Hf3Cr3B (Fd-3m)

The starting structure is that of Nb3Cr3C (Fd-3m), with C replaced by B, and Nb replaced by Hf.

Method
VASP relaxed the atoms and the lattice in PBE, with PBE PAW potentials (B, Cr_pv, Hf_pv), a 520 eV cutoff, Gaussian smearing of 0.1 eV and 4×4×4 k-points along the computed cell's own vectors. The spins are collinear and spin–orbit coupling is left out, so no moment has an orbital part. An atom's moment is the part within a sphere round it, so the atoms' moments needn't add up to the cell's. In a test, such moments on V to Ni lay typically 0.2 to 0.4 μB from measured ordered moments. In a test, a search of spin orders like the one below ended with antiparallel spins for three in four known antiferromagnets, and with parallel ones for seven in eight ferromagnets.

Computing times, on virtual CPUs of a shared server
Method | k-points | Work | Runs | Total CPU time
PBE (VASP) | 4×4×4 | 1 cell of 28 atoms, relaxed | 4 | 7.4 h
A total includes any relaxation, mostly from another method's geometry, and further runs for band edges, spin states, other properties or references, whose cells and meshes can differ.

The PBE formation energy is against the pure elements, each relaxed by the same method, and has no fitted corrections. In a test on known compounds, such values lay typically 0.05 eV per atom from measured enthalpies, and over 0.18 in one case of ten. It doesn't show whether the crystal is stable against other compounds.

Structure
The crystal is cubic, Fd-3m (No. 227, origin choice 1), with a = 12.080 Å. These and the sites are of the conventional cell, and the computed one has 28 atoms.

Element | Site | Position | Spin moment in PBE (μB)
B | 16d | 0.1250, 0.1250, 0.6250 | 0.01
Cr | 16c | 0.1250, 0.1250, 0.1250 | −0.93
Cr | 32e | 0.1755, 0.1755, 0.3245 | 0.87
Hf | 48f | 0, 0, 0.2975 | −0.03

Results
Property | Method and value
Net spin moment of the 28-atom cell | PBE gives 3.03 μB
Formation energy | PBE gives −0.074 eV/atom
Volume | PBE gives 15.74 Å³ per atom

In PBE the state given has antiparallel spins that don't cancel, and no gap or one of under 0.1 eV. Its spins started with sizes of 3 μB on Cr. The crystal was first relaxed from a start with parallel spins, and two other patterns of signs were then tried at that geometry. The first state is the one given. The nearest other had antiparallel spins that cancel, and lay 3 meV per atom of Cr above it. So small a difference leaves the true order open. The relaxation kept the symmetry of the atoms and their starting spins. Any distortions of under 0.02 Å were then averaged out.